Relaxed structures: Pd3In

Biaxial strain was applied to Pd3In in the (100) plane. Positive strain is tensile. The atoms and the rest of the lattice relaxed, so that the only stress is the imposed one.

Pd3In (I4/mmm), relaxed in optB86b-vdW (VASP):
{"group": "I4/mmm", "cell": {"a": 4.089, "c": 15.317}, "sites": [["In", "4e", 0, 0, 0.3749], ["Pd", "4c", 0, 0.5, 0], ["Pd", "4d", 0, 0.5, 0.25], ["Pd", "4e", 0, 0, 0.126]]}

Pd3In (I4/mmm), relaxed in MS2 (VASP):
{"group": "I4/mmm", "cell": {"a": 4.07, "c": 15.145}, "sites": [["In", "4e", 0, 0, 0.375], ["Pd", "4c", 0, 0.5, 0], ["Pd", "4d", 0, 0.5, 0.25], ["Pd", "4e", 0, 0, 0.1258]]}

Pd3In (I4/mmm), relaxed in OFR2 (VASP):
{"group": "I4/mmm", "cell": {"a": 4.06, "c": 15.251}, "sites": [["In", "4e", 0, 0, 0.375], ["Pd", "4c", 0, 0.5, 0], ["Pd", "4d", 0, 0.5, 0.25], ["Pd", "4e", 0, 0, 0.126]]}

Pd3In (I4/mmm), relaxed in HSE06 (our DFT code):
{"group": "I4/mmm", "cell": {"a": 4.094, "c": 15.281}, "sites": [["In", "4e", 0, 0, 0.3748], ["Pd", "4c", 0, 0.5, 0], ["Pd", "4d", 0, 0.5, 0.25], ["Pd", "4e", 0, 0, 0.1261]]}

Pd3In (I4/mmm), -2% biaxial strain in the (100) plane, relaxed in r2SCAN (our DFT code):
{"group": "Immm", "cell": {"a": 4.005, "b": 4.186, "c": 14.999}, "sites": [["In", "4j", 0, 0.5, 0.1253], ["Pd", "2a", 0, 0, 0], ["Pd", "2c", 0, 0, 0.5], ["Pd", "4i", 0, 0, 0.2509], ["Pd", "4j", 0, 0.5, 0.3742]]}

Pd3In (I4/mmm), -2% biaxial strain in the (100) plane, relaxed in PBEsol (our DFT code):
{"group": "Immm", "cell": {"a": 3.972, "b": 4.153, "c": 14.927}, "sites": [["In", "4j", 0, 0.5, 0.1251], ["Pd", "2a", 0, 0, 0], ["Pd", "2c", 0, 0, 0.5], ["Pd", "4i", 0, 0, 0.2507], ["Pd", "4j", 0, 0.5, 0.3742]]}

Pd3In (I4/mmm), -2% biaxial strain in the (100) plane, relaxed in OFR2 (VASP):
{"group": "Immm", "cell": {"a": 3.978, "b": 4.16, "c": 14.946}, "sites": [["In", "4j", 0, 0.5, 0.1252], ["Pd", "2a", 0, 0, 0], ["Pd", "2c", 0, 0, 0.5], ["Pd", "4i", 0, 0, 0.2507], ["Pd", "4j", 0, 0.5, 0.3742]]}

Pd3In (I4/mmm), -2% biaxial strain in the (100) plane, relaxed in HSE06 (our DFT code):
{"group": "Immm", "cell": {"a": 4.012, "b": 4.189, "c": 14.976}, "sites": [["In", "4i", 0, 0, 0.3747], ["Pd", "2b", 0, 0.5, 0.5], ["Pd", "2d", 0, 0.5, 0], ["Pd", "4i", 0, 0, 0.1259], ["Pd", "4j", 0, 0.5, 0.249]]}

Pd3In (I4/mmm), -1% biaxial strain in the (100) plane, relaxed in r2SCAN (our DFT code):
{"group": "Immm", "cell": {"a": 4.046, "b": 4.136, "c": 15.152}, "sites": [["In", "4j", 0, 0.5, 0.1252], ["Pd", "2a", 0, 0, 0], ["Pd", "2c", 0, 0, 0.5], ["Pd", "4i", 0, 0, 0.2505], ["Pd", "4j", 0, 0.5, 0.3741]]}

Pd3In (I4/mmm), -1% biaxial strain in the (100) plane, relaxed in PBEsol (our DFT code):
{"group": "Immm", "cell": {"a": 4.012, "b": 4.103, "c": 15.08}, "sites": [["In", "4j", 0, 0.5, 0.125], ["Pd", "2a", 0, 0, 0], ["Pd", "2c", 0, 0, 0.5], ["Pd", "4i", 0, 0, 0.2504], ["Pd", "4j", 0, 0.5, 0.3741]]}

Pd3In (I4/mmm), -1% biaxial strain in the (100) plane, relaxed in OFR2 (VASP):
{"group": "Immm", "cell": {"a": 4.019, "b": 4.111, "c": 15.099}, "sites": [["In", "4j", 0, 0.5, 0.1251], ["Pd", "2a", 0, 0, 0], ["Pd", "2c", 0, 0, 0.5], ["Pd", "4i", 0, 0, 0.2504], ["Pd", "4j", 0, 0.5, 0.3741]]}

Pd3In (I4/mmm), -1% biaxial strain in the (100) plane, relaxed in HSE06 (our DFT code):
{"group": "Immm", "cell": {"a": 4.053, "b": 4.143, "c": 15.129}, "sites": [["In", "4i", 0, 0, 0.3748], ["Pd", "2b", 0, 0.5, 0.5], ["Pd", "2d", 0, 0.5, 0], ["Pd", "4i", 0, 0, 0.126], ["Pd", "4j", 0, 0.5, 0.2495]]}

Pd3In (I4/mmm), +1% biaxial strain in the (100) plane, relaxed in r2SCAN (our DFT code):
{"group": "Immm", "cell": {"a": 4.035, "b": 4.127, "c": 15.458}, "sites": [["In", "4i", 0, 0, 0.375], ["Pd", "2b", 0, 0.5, 0.5], ["Pd", "2d", 0, 0.5, 0], ["Pd", "4i", 0, 0, 0.1262], ["Pd", "4j", 0, 0.5, 0.2495]]}

Pd3In (I4/mmm), +1% biaxial strain in the (100) plane, relaxed in PBEsol (our DFT code):
{"group": "Immm", "cell": {"a": 4.002, "b": 4.093, "c": 15.384}, "sites": [["In", "4j", 0, 0.5, 0.1248], ["Pd", "2a", 0, 0, 0], ["Pd", "2c", 0, 0, 0.5], ["Pd", "4i", 0, 0, 0.2504], ["Pd", "4j", 0, 0.5, 0.3738]]}

Pd3In (I4/mmm), +1% biaxial strain in the (100) plane, relaxed in OFR2 (VASP):
{"group": "Immm", "cell": {"a": 4.01, "b": 4.1, "c": 15.404}, "sites": [["In", "4i", 0, 0, 0.3752], ["Pd", "2b", 0, 0.5, 0.5], ["Pd", "2d", 0, 0.5, 0], ["Pd", "4i", 0, 0, 0.1262], ["Pd", "4j", 0, 0.5, 0.2496]]}

Pd3In (I4/mmm), +1% biaxial strain in the (100) plane, relaxed in HSE06 (our DFT code):
{"group": "Immm", "cell": {"a": 4.046, "b": 4.135, "c": 15.434}, "sites": [["In", "4j", 0, 0.5, 0.125], ["Pd", "2a", 0, 0, 0], ["Pd", "2c", 0, 0, 0.5], ["Pd", "4i", 0, 0, 0.2506], ["Pd", "4j", 0, 0.5, 0.3738]]}

Pd3In (I4/mmm), +2% biaxial strain in the (100) plane, relaxed in r2SCAN (our DFT code):
{"group": "Immm", "cell": {"a": 3.983, "b": 4.168, "c": 15.611}, "sites": [["In", "4i", 0, 0, 0.3752], ["Pd", "2b", 0, 0.5, 0.5], ["Pd", "2d", 0, 0.5, 0], ["Pd", "4i", 0, 0, 0.1264], ["Pd", "4j", 0, 0.5, 0.2489]]}

Pd3In (I4/mmm), +2% biaxial strain in the (100) plane, relaxed in PBEsol (our DFT code):
{"group": "Immm", "cell": {"a": 3.95, "b": 4.134, "c": 15.537}, "sites": [["In", "4j", 0, 0.5, 0.1247], ["Pd", "2a", 0, 0, 0], ["Pd", "2c", 0, 0, 0.5], ["Pd", "4i", 0, 0, 0.2509], ["Pd", "4j", 0, 0.5, 0.3736]]}

Pd3In (I4/mmm), +2% biaxial strain in the (100) plane, relaxed in optB86b-vdW (VASP):
{"group": "Immm", "cell": {"a": 3.986, "b": 4.171, "c": 15.624}, "sites": [["In", "4i", 0, 0, 0.3752], ["Pd", "2b", 0, 0.5, 0.5], ["Pd", "2d", 0, 0.5, 0], ["Pd", "4i", 0, 0, 0.1263], ["Pd", "4j", 0, 0.5, 0.2491]]}

Pd3In (I4/mmm), +2% biaxial strain in the (100) plane, relaxed in MS2 (VASP):
{"group": "Immm", "cell": {"a": 3.968, "b": 4.151, "c": 15.448}, "sites": [["In", "4j", 0, 0.5, 0.1248], ["Pd", "2a", 0, 0, 0], ["Pd", "2c", 0, 0, 0.5], ["Pd", "4i", 0, 0, 0.2506], ["Pd", "4j", 0, 0.5, 0.3739]]}

Pd3In (I4/mmm), +2% biaxial strain in the (100) plane, relaxed in OFR2 (VASP):
{"group": "Immm", "cell": {"a": 3.957, "b": 4.141, "c": 15.556}, "sites": [["In", "4j", 0, 0.5, 0.1247], ["Pd", "2a", 0, 0, 0], ["Pd", "2c", 0, 0, 0.5], ["Pd", "4i", 0, 0, 0.251], ["Pd", "4j", 0, 0.5, 0.3736]]}

Pd3In (I4/mmm), +2% biaxial strain in the (100) plane, relaxed in HSE06 (our DFT code):
{"group": "Immm", "cell": {"a": 3.996, "b": 4.176, "c": 15.587}, "sites": [["In", "4i", 0, 0, 0.3752], ["Pd", "2b", 0, 0.5, 0.5], ["Pd", "2d", 0, 0.5, 0], ["Pd", "4i", 0, 0, 0.1264], ["Pd", "4j", 0, 0.5, 0.2488]]}

Pd3In (I4/mmm), +2% biaxial strain in the (100) plane, other dimensions held, relaxed in r2SCAN (our DFT code):
{"group": "Immm", "cell": {"a": 4.086, "b": 4.168, "c": 15.611}, "sites": [["In", "4j", 0, 0.5, 0.125], ["Pd", "2a", 0, 0, 0], ["Pd", "2c", 0, 0, 0.5], ["Pd", "4i", 0, 0, 0.2505], ["Pd", "4j", 0, 0.5, 0.3738]]}

Pd3In (I4/mmm), +2% biaxial strain in the (100) plane, other dimensions held, relaxed in PBEsol (our DFT code):
{"group": "Immm", "cell": {"a": 4.053, "b": 4.134, "c": 15.537}, "sites": [["In", "4j", 0, 0.5, 0.1248], ["Pd", "2a", 0, 0, 0], ["Pd", "2c", 0, 0, 0.5], ["Pd", "4i", 0, 0, 0.2504], ["Pd", "4j", 0, 0.5, 0.3737]]}

Pd3In (I4/mmm), +2% biaxial strain in the (100) plane, other dimensions held, relaxed in OFR2 (VASP):
{"group": "Immm", "cell": {"a": 4.06, "b": 4.141, "c": 15.556}, "sites": [["In", "4i", 0, 0, 0.3751], ["Pd", "2b", 0, 0.5, 0.5], ["Pd", "2d", 0, 0.5, 0], ["Pd", "4i", 0, 0, 0.1263], ["Pd", "4j", 0, 0.5, 0.2496]]}

Pd3In (I4/mmm), +2% biaxial strain in the (100) plane, other dimensions held, relaxed in HSE06 (our DFT code):
{"group": "Immm", "cell": {"a": 4.094, "b": 4.176, "c": 15.587}, "sites": [["In", "4i", 0, 0, 0.3749], ["Pd", "2b", 0, 0.5, 0.5], ["Pd", "2d", 0, 0.5, 0], ["Pd", "4i", 0, 0, 0.1263], ["Pd", "4j", 0, 0.5, 0.2494]]}
